Relaxed structures: ZnMoN2

Biaxial strain was applied to ZnMoN2 in the (10-10) plane. Positive strain is tensile. Indices refer to the conventional cell of the ordered crystal (P63/mmc). The atoms and the rest of the lattice relaxed, so that the only stress is the imposed one.

ZnMoN2 (P63/mmc), relaxed in HSE06 (our DFT code):
{"group": "P6_3/mmc", "cell": {"a": 2.889, "c": 10.689}, "sites": [["Mo", "2c", "1/3", "2/3", 0.25], ["N", "4f", "1/3", "2/3", 0.6309], ["Zn", "2a", 0, 0, 0]]}

ZnMoN2 (P63/mmc), relaxed in TM (VASP):
{"group": "P6_3/mmc", "cell": {"a": 2.905, "c": 10.72}, "sites": [["Mo", "2c", "1/3", "2/3", 0.25], ["N", "4f", "1/3", "2/3", 0.6292], ["Zn", "2a", 0, 0, 0]]}

ZnMoN2 (P63/mmc), -1.5% biaxial strain in the (10-10) plane, relaxed in HSE06 (our DFT code):
{"group": "Cmcm", "cell": {"a": 2.846, "b": 5.052, "c": 10.529}, "sites": [["Mo", "4c", 0, 0.3329, 0.75], ["N", "8f", 0, 0.3339, 0.1298], ["Zn", "4a", 0, 0, 0]]}

ZnMoN2 (P63/mmc), -1.5% biaxial strain in the (10-10) plane, relaxed in PBEsol (our DFT code):
{"group": "Cmcm", "cell": {"a": 2.846, "b": 5.055, "c": 10.512}, "sites": [["Mo", "4c", 0, 0.3331, 0.75], ["N", "8f", 0, 0.3339, 0.1288], ["Zn", "4a", 0, 0, 0]]}

ZnMoN2 (P63/mmc), -1.5% biaxial strain in the (10-10) plane, relaxed in r2SCAN (our DFT code):
{"group": "Cmcm", "cell": {"a": 2.861, "b": 5.08, "c": 10.534}, "sites": [["Mo", "4c", 0, 0.3324, 0.75], ["N", "8f", 0, 0.3343, 0.1283], ["Zn", "4a", 0, 0, 0]]}

ZnMoN2 (P63/mmc), -1.5% biaxial strain in the (10-10) plane, relaxed in AM05 (VASP):
{"group": "Cmcm", "cell": {"a": 2.841, "b": 5.046, "c": 10.518}, "sites": [["Mo", "4c", 0, 0.3334, 0.75], ["N", "8f", 0, 0.3335, 0.1292], ["Zn", "4a", 0, 0, 0]]}

ZnMoN2 (P63/mmc), -1.5% biaxial strain in the (10-10) plane, relaxed in TM (VASP):
{"group": "Cmcm", "cell": {"a": 2.862, "b": 5.085, "c": 10.56}, "sites": [["Mo", "4c", 0, 0.3342, 0.75], ["N", "8f", 0, 0.3327, 0.1282], ["Zn", "4a", 0, 0, 0]]}

ZnMoN2 (P63/mmc), -1.5% biaxial strain in the (10-10) plane, relaxed in LDA (CP2K):
{"group": "Cmcm", "cell": {"a": 2.836, "b": 5.038, "c": 10.456}, "sites": [["Mo", "4c", 0, 0.3331, 0.75], ["N", "8f", 0, 0.334, 0.1282], ["Zn", "4a", 0, 0, 0]]}

ZnMoN2 (P63/mmc), -0.75% biaxial strain in the (10-10) plane, relaxed in HSE06 (our DFT code):
{"group": "Cmcm", "cell": {"a": 2.867, "b": 5.028, "c": 10.609}, "sites": [["Mo", "4c", 0, 0.3328, 0.75], ["N", "8f", 0, 0.334, 0.1303], ["Zn", "4a", 0, 0, 0]]}

ZnMoN2 (P63/mmc), -0.75% biaxial strain in the (10-10) plane, relaxed in PBEsol (our DFT code):
{"group": "Cmcm", "cell": {"a": 2.868, "b": 5.029, "c": 10.592}, "sites": [["Mo", "4c", 0, 0.3329, 0.75], ["N", "8f", 0, 0.3339, 0.1293], ["Zn", "4a", 0, 0, 0]]}

ZnMoN2 (P63/mmc), -0.75% biaxial strain in the (10-10) plane, relaxed in r2SCAN (our DFT code):
{"group": "Cmcm", "cell": {"a": 2.883, "b": 5.055, "c": 10.614}, "sites": [["Mo", "4c", 0, 0.3326, 0.75], ["N", "8f", 0, 0.3342, 0.1288], ["Zn", "4a", 0, 0, 0]]}

ZnMoN2 (P63/mmc), -0.75% biaxial strain in the (10-10) plane, relaxed in AM05 (VASP):
{"group": "Cmcm", "cell": {"a": 2.863, "b": 5.021, "c": 10.598}, "sites": [["Mo", "4c", 0, 0.3331, 0.75], ["N", "8f", 0, 0.3337, 0.1298], ["Zn", "4a", 0, 0, 0]]}

ZnMoN2 (P63/mmc), -0.75% biaxial strain in the (10-10) plane, relaxed in TM (VASP):
{"group": "Cmcm", "cell": {"a": 2.883, "b": 5.058, "c": 10.64}, "sites": [["Mo", "4c", 0, 0.3336, 0.75], ["N", "8f", 0, 0.3332, 0.1287], ["Zn", "4a", 0, 0, 0]]}

ZnMoN2 (P63/mmc), -0.75% biaxial strain in the (10-10) plane, relaxed in LDA (CP2K):
{"group": "Cmcm", "cell": {"a": 2.857, "b": 5.011, "c": 10.536}, "sites": [["Mo", "4c", 0, 0.3329, 0.75], ["N", "8f", 0, 0.334, 0.1287], ["Zn", "4a", 0, 0, 0]]}

ZnMoN2 (P63/mmc), +0.75% biaxial strain in the (10-10) plane, relaxed in HSE06 (our DFT code):
{"group": "Cmcm", "cell": {"a": 2.911, "b": 4.982, "c": 10.769}, "sites": [["Mo", "4c", 0, 0.3343, 0.75], ["N", "8f", 0, 0.3322, 0.1314], ["Zn", "4a", 0, 0, 0]]}

ZnMoN2 (P63/mmc), +0.75% biaxial strain in the (10-10) plane, relaxed in PBEsol (our DFT code):
{"group": "Cmcm", "cell": {"a": 2.911, "b": 4.981, "c": 10.752}, "sites": [["Mo", "4c", 0, 0.3348, 0.75], ["N", "8f", 0, 0.3317, 0.1304], ["Zn", "4a", 0, 0, 0]]}

ZnMoN2 (P63/mmc), +0.75% biaxial strain in the (10-10) plane, relaxed in r2SCAN (our DFT code):
{"group": "Cmcm", "cell": {"a": 2.927, "b": 5.008, "c": 10.774}, "sites": [["Mo", "4c", 0, 0.3349, 0.75], ["N", "8f", 0, 0.3316, 0.1299], ["Zn", "4a", 0, 0, 0]]}

ZnMoN2 (P63/mmc), +0.75% biaxial strain in the (10-10) plane, relaxed in AM05 (VASP):
{"group": "Cmcm", "cell": {"a": 2.906, "b": 4.973, "c": 10.758}, "sites": [["Mo", "4c", 0, 0.3345, 0.75], ["N", "8f", 0, 0.332, 0.1309], ["Zn", "4a", 0, 0, 0]]}

ZnMoN2 (P63/mmc), +0.75% biaxial strain in the (10-10) plane, relaxed in TM (VASP):
{"group": "Cmcm", "cell": {"a": 2.927, "b": 5.009, "c": 10.801}, "sites": [["Mo", "4c", 0, 0.3339, 0.75], ["N", "8f", 0, 0.3326, 0.1298], ["Zn", "4a", 0, 0, 0]]}

ZnMoN2 (P63/mmc), +0.75% biaxial strain in the (10-10) plane, relaxed in LDA (CP2K):
{"group": "Cmcm", "cell": {"a": 2.9, "b": 4.962, "c": 10.695}, "sites": [["Mo", "4c", 0, 0.3346, 0.75], ["N", "8f", 0, 0.3317, 0.1298], ["Zn", "4a", 0, 0, 0]]}

ZnMoN2 (P63/mmc), +1.5% biaxial strain in the (10-10) plane, relaxed in HSE06 (our DFT code):
{"group": "Cmcm", "cell": {"a": 2.932, "b": 4.961, "c": 10.85}, "sites": [["Mo", "4c", 0, 0.337, 0.75], ["N", "8f", 0, 0.3295, 0.1319], ["Zn", "4a", 0, 0, 0]]}

ZnMoN2 (P63/mmc), +1.5% biaxial strain in the (10-10) plane, relaxed in PBEsol (our DFT code):
{"group": "Cmcm", "cell": {"a": 2.933, "b": 4.959, "c": 10.832}, "sites": [["Mo", "4c", 0, 0.3378, 0.75], ["N", "8f", 0, 0.3284, 0.131], ["Zn", "4a", 0, 0, 0]]}

ZnMoN2 (P63/mmc), +1.5% biaxial strain in the (10-10) plane, relaxed in r2SCAN (our DFT code):
{"group": "Cmcm", "cell": {"a": 2.948, "b": 4.986, "c": 10.855}, "sites": [["Mo", "4c", 0, 0.3378, 0.75], ["N", "8f", 0, 0.3285, 0.1305], ["Zn", "4a", 0, 0, 0]]}

ZnMoN2 (P63/mmc), +1.5% biaxial strain in the (10-10) plane, relaxed in AM05 (VASP):
{"group": "Cmcm", "cell": {"a": 2.928, "b": 4.95, "c": 10.838}, "sites": [["Mo", "4c", 0, 0.3371, 0.75], ["N", "8f", 0, 0.3291, 0.1314], ["Zn", "4a", 0, 0, 0]]}

ZnMoN2 (P63/mmc), +1.5% biaxial strain in the (10-10) plane, relaxed in TM (VASP):
{"group": "Cmcm", "cell": {"a": 2.949, "b": 4.987, "c": 10.881}, "sites": [["Mo", "4c", 0, 0.3345, 0.75], ["N", "8f", 0, 0.3318, 0.1303], ["Zn", "4a", 0, 0, 0]]}

ZnMoN2 (P63/mmc), +1.5% biaxial strain in the (10-10) plane, relaxed in LDA (CP2K):
{"group": "Cmcm", "cell": {"a": 2.922, "b": 4.938, "c": 10.775}, "sites": [["Mo", "4c", 0, 0.3384, 0.75], ["N", "8f", 0, 0.3276, 0.1304], ["Zn", "4a", 0, 0, 0]]}

ZnMoN2 (P63/mmc), +1.5% biaxial strain in the (10-10) plane, other dimensions held, relaxed in HSE06 (our DFT code):
{"group": "Cmcm", "cell": {"a": 2.932, "b": 5.004, "c": 10.85}, "sites": [["Mo", "4c", 0, 0.3362, 0.75], ["N", "8f", 0, 0.3304, 0.1321], ["Zn", "4a", 0, 0, 0]]}

ZnMoN2 (P63/mmc), +1.5% biaxial strain in the (10-10) plane, other dimensions held, relaxed in PBEsol (our DFT code):
{"group": "Cmcm", "cell": {"a": 2.933, "b": 5.005, "c": 10.832}, "sites": [["Mo", "4c", 0, 0.3368, 0.75], ["N", "8f", 0, 0.3296, 0.1311], ["Zn", "4a", 0, 0, 0]]}

ZnMoN2 (P63/mmc), +1.5% biaxial strain in the (10-10) plane, other dimensions held, relaxed in r2SCAN (our DFT code):
{"group": "Cmcm", "cell": {"a": 2.948, "b": 5.031, "c": 10.855}, "sites": [["Mo", "4c", 0, 0.3368, 0.75], ["N", "8f", 0, 0.3297, 0.1306], ["Zn", "4a", 0, 0, 0]]}

ZnMoN2 (P63/mmc), +1.5% biaxial strain in the (10-10) plane, other dimensions held, relaxed in AM05 (VASP):
{"group": "Cmcm", "cell": {"a": 2.928, "b": 4.996, "c": 10.838}, "sites": [["Mo", "4c", 0, 0.3363, 0.75], ["N", "8f", 0, 0.3301, 0.1316], ["Zn", "4a", 0, 0, 0]]}

ZnMoN2 (P63/mmc), +1.5% biaxial strain in the (10-10) plane, other dimensions held, relaxed in TM (VASP):
{"group": "Cmcm", "cell": {"a": 2.949, "b": 5.032, "c": 10.881}, "sites": [["Mo", "4c", 0, 0.3342, 0.75], ["N", "8f", 0, 0.3323, 0.1304], ["Zn", "4a", 0, 0, 0]]}

ZnMoN2 (P63/mmc), +1.5% biaxial strain in the (10-10) plane, other dimensions held, relaxed in LDA (CP2K):
{"group": "Cmcm", "cell": {"a": 2.922, "b": 4.986, "c": 10.775}, "sites": [["Mo", "4c", 0, 0.3369, 0.75], ["N", "8f", 0, 0.3294, 0.1305], ["Zn", "4a", 0, 0, 0]]}
